Computed properties of CoNi3Al8 (C2/m)

CoNi3Al8 was built from CoNi3Si8 (C2/m; itself made from NiSi2 by substitution) by replacing Si by Al.

VASP relaxed the cell in LDA, with PBE PAW potentials (Al, Co, Ni), a 450 eV cutoff, Gaussian smearing of 0.1 eV. A copy was also relaxed with the machine-learned potential MACE-MPA-0.

Computing times, on virtual CPUs of a shared server
Method | k-points | One run
LDA (VASP) | 9×9×5 | 2.3 min on 6 CPUs
r2SCAN (VASP) | 9×9×5 | 5.9 min on 16 CPUs
MACE-MPA-0 | n/a | under 1 s on 1 CPU
One run is the wall time to compute the 12-atom cell from scratch, at fixed geometry with those k-points, plus any analysis of its bands, orbitals and charges, which differs between methods.

The density of states is a broadened average over interpolated bands, and can be 20% or more from the value at the Fermi level itself. The properties listed below are for a state with no moment on Co or Ni.

The crystal is monoclinic (C2/m). Its primitive cell in fractional coordinates:
a, b, c = 6.836, 6.836, 6.832 Å; α, β, γ = 99.62°, 99.62°, 33.55°
Al 0.5622 0.5622 0.1837
Al 0.6874 0.6874 0.562
Al 0.0612 0.0612 0.6906
Al 0.1864 0.1864 0.0627
Al 0.8136 0.8136 0.9373
Al 0.9388 0.9388 0.3094
Al 0.3126 0.3126 0.438
Al 0.4378 0.4378 0.8163
Co 0 0 0
Ni 0.5 0.5 0.5
Ni 0.2491 0.2491 0.7494
Ni 0.7509 0.7509 0.2506

At 0 K, MACE-MPA-0 finds no imaginary vibration at the zone centre.

Formation energy (eV/atom): LDA gives −0.452, MACE-MPA-0 gives −0.416
Volume per atom (Å³): LDA gives 14.48, MACE-MPA-0 gives 15.17
Bulk modulus (GPa): MACE-MPA-0 gives 107
Density of states within 0.4 eV of E_F (states/eV per atom): LDA gives 0.48

It has no band gap in LDA.